Orthorhombic TbCrMn11 from first principles

The starting structure is that of HoTiFe11 (Imm2), with Ho replaced by Tb, Fe replaced by Mn, and Ti replaced by Cr.

VASP relaxed the atoms and the lattice in PBE, with PBE PAW potentials (Cr_pv, Mn_pv, Tb_3), a 520 eV cutoff, Gaussian smearing of 0.1 eV and 6×6×6 k-points along the computed cell's own vectors. The spins are collinear and spin–orbit coupling is left out, so no moment has an orbital part. An atom's moment is the part within a sphere round it, so the atoms' moments needn't add up to the cell's. In a test, such moments on V to Ni lay typically 0.2 to 0.4 μB from measured ordered moments. In a test, a search of spin orders like the one below ended with antiparallel spins for three in four known antiferromagnets, and with parallel ones for seven in eight ferromagnets.

Computing times, on virtual CPUs of a shared Intel Xeon server
Method | k-points | Work | Runs | Total CPU time
PBE (VASP) | 6×6×6 | 1 cell of 13 atoms, relaxed | 7 | 29 h
A total includes any relaxation, mostly from another method's geometry, and further runs for band edges, spin states, other properties or references, whose cells and meshes can differ.

The 4f electrons of Tb are frozen in the core, as in Tb³⁺, so no computed moment includes theirs. By Hund's rules the free ion has 9 μB, from spin and orbit together, and a crystal's field can lower that. The PBE formation energy is against the pure elements, each relaxed by the same method, and has no fitted corrections. In a test on known compounds, such values lay typically 0.05 eV per atom from measured enthalpies, and over 0.18 in one case of ten.

The crystal is orthorhombic (Imm2). Its 13-atom cell in fractional coordinates:
a, b, c = 6.317, 6.317, 6.317 Å; α, β, γ = 136.74°, 97.5°, 98.12°
Cr 0.3689 0.3689 0
Mn 0.9979 0.9989 0.4978
Mn 0.9979 0.5001 0.999
Mn 0.5011 0.9989 0.001
Mn 0.5011 0.5001 0.5022
Mn 0.7711 0.2711 0.5
Mn 0.2273 0.7273 0.5
Mn 0.7702 0.4997 0.2704
Mn 0.2293 0.4997 0.7296
Mn 0.6365 0.6365 0
Mn 0.3659 0.9991 0.3668
Mn 0.6323 0.9991 0.6332
Tb 0.0005 0.0005 0

Spin moments in μB, without the 4f electrons of Tb, in the same order of atoms:
PBE: −0.42 −0.90 −0.90 −0.90 −0.90 1.44 1.43 1.36 1.36 0.49 0.15 0.15 0.02

Property | Method and value
Net spin moment of the 13-atom cell, without the 4f electrons of Tb | PBE gives 2.41 μB
Formation energy | PBE gives 0.022 eV/atom
Volume | PBE gives 12.36 Å³ per atom

In PBE the state given has antiparallel spins that don't cancel, and no gap or one of under 0.1 eV. Its spins started with sizes of 3 μB on Cr and 4 μB on Mn. The crystal was first relaxed from a start with parallel spins, and two other patterns of signs were then tried at that geometry. The first state is the one given. The nearest other had antiparallel spins that cancel, and lay 2 meV per atom of Cr or Mn above it. So small a difference leaves the true order open. The relaxation kept the symmetry of the atoms and their starting spins. Any distortions of under 0.02 Å were then averaged out.

As the formation energy is positive, the crystal is unstable against its elements in this method.